Magnetic moments of RbMg3NiF9 (P-6c2)

The starting structure is that of RbBe3ZnF9 (P-6c2), with Zn replaced by Ni, and Be replaced by Mg.

VASP relaxed the atoms and the lattice in PBE+U, with PBE PAW potentials (F, Mg, Ni_pv, Rb_sv), a 520 eV cutoff, Gaussian smearing of 0.05 eV, U = 6.2 eV on Ni d and 4×4×2 k-points along the computed cell's own vectors. r2SCAN was run once at that geometry, with no U, from the same starting spins. The spins are collinear and spin–orbit coupling is left out, so no moment has an orbital part. An atom's moment is the part within a sphere round it, so the atoms' moments needn't add up to the cell's. In a test, such moments on V to Ni lay typically 0.2 to 0.4 μB from measured ordered moments. In a test, a search of spin orders like the one below ended with antiparallel spins for three in four known antiferromagnets, and with parallel ones for seven in eight ferromagnets.

Computing times, on virtual CPUs of a shared server
Method | k-points | Work | Runs | Total CPU time
PBE+U (VASP) | 4×4×2 | 1 cell of 28 atoms, relaxed | 3 | 1.8 h
r2SCAN (VASP) | 4×4×2 | 1 cell of 28 atoms, fixed geometry | 1 | 1.9 h
A total includes any relaxation, mostly from another method's geometry, and further runs for band edges, spin states, other properties or references, whose cells and meshes can differ.

The PBE+U formation energy is against the pure elements, each relaxed by the same method but with no U on Ni. It includes the fitted corrections of Wang et al. (2021) that the Materials Project uses: −0.462 eV for each F and −2.541 eV for each Ni. In a test on known compounds, such values lay typically 0.05 eV per atom from measured enthalpies, and over 0.18 in one case of ten. It doesn't show whether the crystal is stable against other compounds.

Property | Method and value
Net spin moment of the 28-atom cell | PBE+U gives 4.00 μB, r2SCAN gives 4.00 μB
Formation energy | PBE+U gives −3.325 eV/atom
Volume | PBE+U gives 18.16 Å³ per atom

In PBE+U the state given has parallel spins, and a gap at the computed k-points. Its spins started with sizes of 3 μB on Ni. The crystal was first relaxed from a start with parallel spins, and one other pattern of signs was then tried at that geometry. The first state is the one given. The other had antiparallel spins that cancel, and lay within 1 meV per atom of Ni of it, above or below. So small a difference leaves the true order open. The relaxation kept the symmetry of the atoms and their starting spins. Any distortions of under 0.02 Å were then averaged out.

The crystal is hexagonal (P-6c2). Its 28-atom cell in extended XYZ format, in Å:
28
Lattice="7.292 0 0 -3.646 6.315 0 0 0 11.0426" pbc="T T T"
F 2.013 1.949 6.719
F 4.328 3.597 6.719
F 4.597 0.769 6.719
F 2.964 3.597 4.324
F 1.241 5.403 2.761
F 0.413 2.539 2.761
F -1.654 4.688 2.761
F -0.413 2.539 8.282
F -1.241 5.403 8.282
F 1.654 4.688 8.282
F 2.964 3.597 1.198
F 5.279 1.949 4.324
F 2.695 0.769 4.324
F 2.695 0.769 1.198
F 5.279 1.949 1.198
F 2.013 1.949 9.845
F 4.328 3.597 9.845
F 4.597 0.769 9.845
Mg 1.942 3.639 2.761
Mg 0.476 6.177 8.282
Mg -1.942 3.639 8.282
Mg 1.466 2.814 8.282
Mg -0.476 6.177 2.761
Mg -1.466 2.814 2.761
Ni 3.646 2.105 5.521
Ni 3.646 2.105 0
Rb 0 0 5.521
Rb 0 0 0

Spin moments in μB, in the same order of atoms:
PBE+U: 0.02 0.02 0.02 0.02 0.00 0.00 0.00 0.00 0.00 0.00 0.02 0.02 0.02 0.02 0.02 0.02 0.02 0.02 0.00 0.00 0.00 0.00 0.00 0.00 1.85 1.85 0.00 0.00
r2SCAN: 0.03 0.03 0.03 0.03 0.00 0.00 0.00 0.00 0.00 0.00 0.03 0.03 0.03 0.03 0.03 0.03 0.03 0.03 0.00 0.00 0.00 0.00 0.00 0.00 1.78 1.78 0.00 0.00